Relaxed structures: Ti4CN3

One point defect at a time was put into Ti4CN3: N vacancy (site 1 of 2); C-on-N antisite (site 2 of 2); Ti vacancy (next to 3 C and 3 N). The perfect cell has 32 atoms. Its lattice was held, and the atoms relaxed.

A neutral N vacancy (site 1 of 2) in Ti4CN3 (R-3m), 32-atom cell, relaxed in PBEsol (VASP):
{"group": "R3m", "cell": {"a": 5.978, "c": 29.32}, "sites": [["C", "3a", 0, 0, 0.9996], ["C", "9b", 0.0009, 0.5005, 0.9997], ["N", "3a", 0, 0, 0.5001], ["N", "3a", 0, 0, 0.7513], ["N", "9b", 0, 0.5, 0.7512], ["N", "9b", 0.167, 0.3341, 0.5824], ["N", "9b", 0.1673, 0.3345, 0.8335], ["Ti", "3a", 0, 0, 0.1259], ["Ti", "3a", 0, 0, 0.3741], ["Ti", "3a", 0, 0, 0.6249], ["Ti", "3a", 0, 0, 0.875], ["Ti", "9b", 0.001, 0.5005, 0.3749], ["Ti", "9b", 0.0101, 0.505, 0.6258], ["Ti", "9b", 0.167, 0.334, 0.4592], ["Ti", "9b", 0.1722, 0.3445, 0.2066]]}

A neutral C-on-N antisite (site 2 of 2) in Ti4CN3 (R-3m), 32-atom cell, relaxed in PBEsol (VASP):
{"group": "R-3m", "cell": {"a": 5.978, "c": 29.32}, "sites": [["C", "3a", 0, 0, 0], ["C", "3b", 0, 0, 0.5], ["C", "9d", 0, 0.5, 0.5], ["N", "6c", 0, 0, 0.2505], ["N", "9e", 0, 0.5, 0], ["N", "18h", 0.0008, 0.5004, 0.2509], ["Ti", "6c", 0, 0, 0.1251], ["Ti", "6c", 0, 0, 0.3744], ["Ti", "18h", 0.0002, 0.5001, 0.1251], ["Ti", "18h", 0.0016, 0.5008, 0.6256]]}

A neutral Ti vacancy (next to 3 C and 3 N) in Ti4CN3 (R-3m), 32-atom cell, relaxed in PBEsol (VASP):
{"group": "R3m", "cell": {"a": 5.978, "c": 29.32}, "sites": [["C", "3a", 0, 0, 0.4997], ["C", "9b", 0.0056, 0.5028, 0.5007], ["N", "3a", 0, 0, 0.0005], ["N", "3a", 0, 0, 0.2508], ["N", "3a", 0, 0, 0.7497], ["N", "9b", 0.0003, 0.5002, 0.2513], ["N", "9b", 0.1681, 0.3361, 0.3334], ["N", "9b", 0.1722, 0.3444, 0.0802], ["Ti", "3a", 0, 0, 0.3734], ["Ti", "3a", 0, 0, 0.6255], ["Ti", "3a", 0, 0, 0.8758], ["Ti", "9b", 0.0001, 0.5001, 0.6254], ["Ti", "9b", 0.0051, 0.5025, 0.8733], ["Ti", "9b", 0.1675, 0.3351, 0.4586], ["Ti", "9b", 0.1705, 0.341, 0.7103]]}
